Relaxed structures: Cs2S3

In Cs2S3, every Cs atom was replaced by Li or Na. Each began in the structure of Cs2S3, and the atoms and the lattice relaxed within its symmetry.

Cs2S3 (Cmc21), relaxed in r2SCAN (VASP):
{"group": "Cmc2_1", "cell": {"a": 7.726, "b": 11.142, "c": 8.175}, "sites": [["Cs", "4a", 0, 0.1052, 0.6261], ["Cs", "4a", 0, 0.4254, 0.8551], ["S", "4a", 0, 0.2014, 0.153], ["S", "8b", 0.2177, 0.1614, 0.0134]]}

Li2S3 (Cmc21), relaxed in r2SCAN (VASP) (doubtful):
{"group": "Cmc2_1", "cell": {"a": 6.602, "b": 7.877, "c": 7.264}, "sites": [["Li", "4a", 0, 0.1735, 0.6645], ["Li", "4a", 0, 0.4504, 0.9807], ["S", "4a", 0, 0.1365, 0.1192], ["S", "8b", 0.2447, 0.1909, 0.9483]]}

Li2S3 (Cmc21), relaxed in PBEsol (VASP):
{"group": "Cmc2_1", "cell": {"a": 6.544, "b": 7.84, "c": 7.038}, "sites": [["Li", "4a", 0, 0.1705, 0.6627], ["Li", "4a", 0, 0.4512, 0.9797], ["S", "4a", 0, 0.1412, 0.1268], ["S", "8b", 0.2466, 0.1921, 0.9459]]}

Li2S3 (Cmc21), relaxed in PBE (GPAW):
{"group": "Cmc2_1", "cell": {"a": 6.63, "b": 7.949, "c": 7.358}, "sites": [["Li", "4a", 0, 0.1694, 0.6658], ["Li", "4a", 0, 0.4561, 0.9694], ["S", "4a", 0, 0.1416, 0.1236], ["S", "8b", 0.2452, 0.1962, 0.9511]]}

Na2S3 (Cmc21), relaxed in r2SCAN (VASP):
{"group": "Cmc2_1", "cell": {"a": 6.907, "b": 9.03, "c": 6.794}, "sites": [["Na", "4a", 0, 0.1105, 0.6157], ["Na", "4a", 0, 0.4121, 0.8507], ["S", "4a", 0, 0.1963, 0.1819], ["S", "8b", 0.2404, 0.1495, 0.0063]]}

Na2S3 (Cmc21), relaxed in PBEsol (VASP):
{"group": "Cmc2_1", "cell": {"a": 6.827, "b": 9.038, "c": 6.695}, "sites": [["Na", "4a", 0, 0.0838, 0.3457], ["Na", "4a", 0, 0.3929, 0.1225], ["S", "4a", 0, 0.3005, 0.6864], ["S", "8b", 0.2428, 0.345, 0.5032]]}

Na2S3 (Cmc21), relaxed in PBE (GPAW):
{"group": "Cmc2_1", "cell": {"a": 6.931, "b": 9.17, "c": 6.896}, "sites": [["Na", "4a", 0, 0.1088, 0.6174], ["Na", "4a", 0, 0.4139, 0.8467], ["S", "4a", 0, 0.1967, 0.1834], ["S", "8b", 0.2426, 0.153, 0.0067]]}
